Crystal record: SrZn2GaSi (I4mm)

The starting structure is a calculated one from the Open Quantum Materials Database.

r2SCAN: meta-GGA DFT (our DFT code), gave the structure
PBEsol: plane-wave DFT (our DFT code), relaxed for itself

Computing times, on virtual CPUs of a shared AMD EPYC server
Method | k-points | One run
r2SCAN (our DFT code) | 9×9×9 | 42 s on 1 CPU
PBEsol (our DFT code) | 9×9×9 | 26 s on 1 CPU
OFR2 (VASP) | 9×9×9 | not given
LAK (VASP) | 9×9×9 | not given
HSE06 (our DFT code) | 7×7×7 | 52 s on 4 CPUs
HSE12s (our DFT code) | 7×7×7 | 58 s on 4 CPUs
One run is the wall time to compute the 5-atom cell from scratch, at fixed geometry with those k-points, plus any analysis of its bands, orbitals and charges, which differs between methods.

The plasma energy is the unscreened one, from the bands' slopes on the Fermi surface, which was sampled on a fine grid of its own, and not on the k-mesh. It is not the plasmon's energy, which is shifted by transitions between bands. Among metals that have been measured, Drude fits to optical data mostly come within 10% of such values for simple and noble metals. They are up to about 40% lower for transition metals and their compounds, and lower still for strongly correlated ones. The mean over directions is a root mean square. The resistivity is only the part that phonons cause in a perfect, ordered crystal, by the Boltzmann equation with harmonic phonons and no thermal expansion. In tests, half of 74 compounds measured 1.1 to 2 times r2SCAN's value, or 1.2 to 2.1 times PBEsol's, in part from their defects. A quarter measured more, carbides often several times as much, and a few about a third less than was computed. The mean over directions is the inverse of the mean conductivity, and is near a polycrystal's value.

Method | Formation energy (eV/atom) | Volume per atom (Å³) | Resistivity from phonons at 300 K (mean over directions), in μΩ cm | Drude plasma energy (mean over directions), in eV
r2SCAN | −0.401 | 19.45 | 16.0 | 4.90
PBEsol | −0.379 | 18.93 | 14.7 | 4.78

It has no band gap in r2SCAN. It has none in HSE06 or HSE12s either.

At 0 K, r2SCAN finds no imaginary vibration in a supercell of 135 atoms.

data_SrZn2GaSi
_symmetry_space_group_name_H-M 'I4mm'
_symmetry_Int_Tables_number 107
_cell_length_a 4.27
_cell_length_b 4.27
_cell_length_c 10.668
_cell_angle_alpha 90
_cell_angle_beta 90
_cell_angle_gamma 90
loop_
_atom_site_label
_atom_site_fract_x
_atom_site_fract_y
_atom_site_fract_z
Si1 0 0 0.3843
Zn1 0 0.5 0.2527
Ga1 0 0 0.6172
Sr1 0 0 0.0006